Triclinic Au2C3SeS2 from first principles

Au2C3SeS2 was derived from Cu2C3S3 (P-1) by replacing Cu by Au, then replacing 33.3% of the S by Se in an ordered pattern.

Method
We optimised the atoms and lattice with plane-wave PBEsol in GPAW, keeping the symmetry. For comparison we relaxed it with the machine-learned potential PET-OMAD-S.

Computing times, on virtual CPUs of a shared Intel Xeon server
Method | k-points | One run
PBEsol (GPAW) | 6×4×4 | 2.8 min on 8 CPUs
r2SCAN (VASP) | 6×4×4 | not given
HSE06 (VASP) | 4×2×2 | not given
PET-OMAD-S | n/a | under 1 s on 1 CPU
One run is the wall time to compute the 16-atom cell from scratch, at fixed geometry with those k-points, plus any analysis of its bands, orbitals and charges, which differs between methods.

The formation energy's elemental references include diamond-cubic C and the S8 molecule.

Structure
The crystal is triclinic (P-1). Its primitive cell in fractional coordinates:
a, b, c = 4.374, 8.936, 8.404 Å; α, β, γ = 62.53°, 89.33°, 78.81°
C 0.3045 0.5843 0.0782
C 0.6955 0.4157 0.9218
C 0.3881 0.6839 0.9045
C 0.6119 0.3161 0.0955
C 0.4132 0.4047 0.1724
C 0.5868 0.5953 0.8276
Se 0.0163 0.6865 0.1948
Se 0.9837 0.3135 0.8052
S 0.248 0.9084 0.7861
S 0.752 0.0916 0.2139
S 0.2767 0.2965 0.3874
S 0.7233 0.7035 0.6126
Au 0 0 0
Au 0.5 0 0.5
Au 0.3793 0.6848 0.4151
Au 0.6207 0.3152 0.5849

Properties
Method | Formation energy (eV/atom) | Volume per atom (Å³) | Bulk modulus (GPa)
PBEsol | 0.170 | 17.80 | n/a
PET-OMAD-S | 0.169 | 18.03 | 23

It has no band gap in PBEsol.

Stability
At 0 K, PET-OMAD-S finds no imaginary vibration in a supercell of 64 atoms. In PBEsol it is unstable against its elements.